Relaxed structures: Sc4In2GaAlN8

A uniaxial stress strained Sc4In2GaAlN8 along [010]. Positive strain is tensile. Indices refer to the conventional cell of the ordered crystal (Cm). The atoms and the rest of the lattice relaxed, so that the only stress is the imposed one.

Sc4In2GaAlN8 (Cm), +1.5% uniaxial strain along [010], relaxed in PBEsol (VASP):
{"group": "Cm", "cell": {"a": 20.357, "b": 3.201, "c": 5.454, "beta": 94.58}, "sites": [["Al", "2a", 0.3752, 0, 0.1235], ["Ga", "2a", 0.4997, 0.5, 0.0023], ["In", "2a", 0.3748, 0.5, 0.6261], ["In", "2a", 0.4989, 0, 0.4989], ["N", "2a", 0.062, 0, 0.6999], ["N", "2a", 0.0626, 0.5, 0.1841], ["N", "2a", 0.1875, 0, 0.0611], ["N", "2a", 0.1883, 0.5, 0.5636], ["N", "2a", 0.3139, 0, 0.4167], ["N", "2a", 0.3147, 0.5, 0.9481], ["N", "2a", 0.4333, 0.5, 0.2825], ["N", "2a", 0.4387, 0, 0.8437], ["Sc", "2a", 0.1235, 0.5, 0.8772], ["Sc", "2a", 0.1242, 0, 0.3737], ["Sc", "2a", 0.2512, 0, 0.7514], ["Sc", "2a", 0.2517, 0.5, 0.2473]]}

Sc4In2GaAlN8 (Cm), +3% uniaxial strain along [010], relaxed in PBEsol (VASP):
{"group": "Cm", "cell": {"a": 20.302, "b": 3.248, "c": 5.433, "beta": 94.23}, "sites": [["Al", "2a", 0.1247, 0.5, 0.877], ["Ga", "2a", 0.0005, 0, 0.9982], ["In", "2a", 0.001, 0.5, 0.5001], ["In", "2a", 0.1252, 0, 0.375], ["N", "2a", 0.0617, 0.5, 0.1572], ["N", "2a", 0.0663, 0, 0.7189], ["N", "2a", 0.1858, 0, 0.054], ["N", "2a", 0.1858, 0.5, 0.5854], ["N", "2a", 0.3117, 0, 0.4359], ["N", "2a", 0.3125, 0.5, 0.9385], ["N", "2a", 0.4369, 0, 0.813], ["N", "2a", 0.4384, 0.5, 0.2971], ["Sc", "2a", 0.2483, 0, 0.7531], ["Sc", "2a", 0.2489, 0.5, 0.2491], ["Sc", "2a", 0.3759, 0.5, 0.6257], ["Sc", "2a", 0.3765, 0, 0.1217]]}

Sc4In2GaAlN8 (Cm), +4.5% uniaxial strain along [010], relaxed in PBEsol (VASP):
{"group": "Cm", "cell": {"a": 20.254, "b": 3.295, "c": 5.414, "beta": 93.84}, "sites": [["Al", "2a", 0.3754, 0, 0.1226], ["Ga", "2a", 0.4995, 0.5, 0.001], ["In", "2a", 0.3747, 0.5, 0.6238], ["In", "2a", 0.499, 0, 0.5007], ["N", "2a", 0.0613, 0, 0.706], ["N", "2a", 0.0637, 0.5, 0.1901], ["N", "2a", 0.1875, 0, 0.0619], ["N", "2a", 0.1883, 0.5, 0.5647], ["N", "2a", 0.3138, 0.5, 0.9439], ["N", "2a", 0.3144, 0, 0.4124], ["N", "2a", 0.434, 0.5, 0.2798], ["N", "2a", 0.4379, 0, 0.8417], ["Sc", "2a", 0.1235, 0.5, 0.8796], ["Sc", "2a", 0.1241, 0, 0.3751], ["Sc", "2a", 0.2511, 0, 0.7504], ["Sc", "2a", 0.2518, 0.5, 0.2465]]}

Sc4In2GaAlN8 (Cm), +4.5% uniaxial strain along [010], other dimensions held, relaxed in PBEsol (VASP):
{"group": "Cm", "cell": {"a": 20.418, "b": 3.295, "c": 5.475, "beta": 94.91}, "sites": [["Al", "2a", 0.3754, 0, 0.1238], ["Ga", "2a", 0.4993, 0.5, 0.0015], ["In", "2a", 0.3747, 0.5, 0.6261], ["In", "2a", 0.4992, 0, 0.4989], ["N", "2a", 0.0614, 0, 0.7023], ["N", "2a", 0.0635, 0.5, 0.1866], ["N", "2a", 0.1875, 0, 0.0612], ["N", "2a", 0.1883, 0.5, 0.5639], ["N", "2a", 0.3138, 0.5, 0.946], ["N", "2a", 0.3145, 0, 0.4145], ["N", "2a", 0.4341, 0.5, 0.282], ["N", "2a", 0.4379, 0, 0.8438], ["Sc", "2a", 0.1233, 0.5, 0.8775], ["Sc", "2a", 0.1243, 0, 0.3724], ["Sc", "2a", 0.2508, 0, 0.7522], ["Sc", "2a", 0.252, 0.5, 0.2472]]}
